Relaxed structures: VSe2

In VSe2, one V atom in 9 was replaced by Al, Sc or Nb. All runs used one cell of 27 atoms, in which the atoms and the lattice relaxed.

Al substituting for V in VSe2 (P-3m1), 1 in 9, spin-polarized, relaxed in r2SCAN+D3(BJ):
{"group": "R3m", "cell": {"a": 10.29, "c": 17.97}, "sites": [["Al", "3a", 0, 0, 0.9992], ["Se", "9b", 0.1032, 0.5516, 0.5876], ["Se", "9b", 0.1094, 0.2188, 0.5802], ["Se", "9b", 0.1109, 0.2219, 0.248], ["Se", "9b", 0.2192, 0.1096, 0.7557], ["Se", "9b", 0.2195, 0.439, 0.7488], ["Se", "9b", 0.2207, 0.4414, 0.0819], ["V", "3a", 0, 0, 0.3366], ["V", "3a", 0, 0, 0.6677], ["V", "18c", 0.0168, 0.3436, 0.3333]]}

Al substituting for V in VSe2 (P-3m1), 1 in 9, spin-polarized, relaxed in rVV10:
{"group": "R3m", "cell": {"a": 10.332, "c": 18.175}, "sites": [["Al", "3a", 0, 0, 0.9926], ["Se", "9b", 0.0949, 0.5474, 0.5884], ["Se", "9b", 0.1076, 0.2152, 0.5753], ["Se", "9b", 0.1099, 0.5549, 0.9163], ["Se", "9b", 0.2157, 0.1079, 0.7601], ["Se", "9b", 0.2185, 0.437, 0.0804], ["Se", "9b", 0.2187, 0.4375, 0.748], ["V", "3a", 0, 0, 0.3421], ["V", "3a", 0, 0, 0.6687], ["V", "18c", 0.0303, 0.3604, 0.3335]]}

Sc substituting for V in VSe2 (P-3m1), 1 in 9, spin-polarized, relaxed in r2SCAN+D3(BJ):
{"group": "R-3m", "cell": {"a": 10.338, "c": 18.058}, "sites": [["Sc", "3a", 0, 0, 0], ["Se", "18h", 0.0962, 0.5481, 0.583], ["Se", "18h", 0.1104, 0.2208, 0.247], ["Se", "18h", 0.1109, 0.2219, 0.5829], ["V", "6c", 0, 0, 0.3347], ["V", "18f", 0, 0.3442, 0]]}

Sc substituting for V in VSe2 (P-3m1), 1 in 9, spin-polarized, relaxed in rVV10:
{"group": "R-3m", "cell": {"a": 10.422, "c": 18.364}, "sites": [["Sc", "3a", 0, 0, 0], ["Se", "18h", 0.0976, 0.5488, 0.5819], ["Se", "18h", 0.1102, 0.2204, 0.2473], ["Se", "18h", 0.1109, 0.2218, 0.5822], ["V", "6c", 0, 0, 0.3349], ["V", "18f", 0, 0.3423, 0]]}

Nb substituting for V in VSe2 (P-3m1), 1 in 9, spin-polarized, relaxed in r2SCAN+D3(BJ):
{"group": "R-3m", "cell": {"a": 10.291, "c": 18.231}, "sites": [["Nb", "3a", 0, 0, 0], ["Se", "18h", 0.103, 0.5515, 0.5827], ["Se", "18h", 0.1102, 0.2204, 0.2486], ["Se", "18h", 0.1111, 0.2221, 0.5829], ["V", "6c", 0, 0, 0.3362], ["V", "18f", 0, 0.3418, 0]]}

Nb substituting for V in VSe2 (P-3m1), 1 in 9, spin-polarized, relaxed in rVV10:
{"group": "R-3m", "cell": {"a": 10.311, "c": 18.571}, "sites": [["Nb", "3a", 0, 0, 0], ["Se", "18h", 0.1031, 0.5516, 0.5809], ["Se", "18h", 0.1105, 0.221, 0.2486], ["Se", "18h", 0.111, 0.5555, 0.2489], ["V", "6c", 0, 0, 0.3353], ["V", "18f", 0, 0.3382, 0]]}
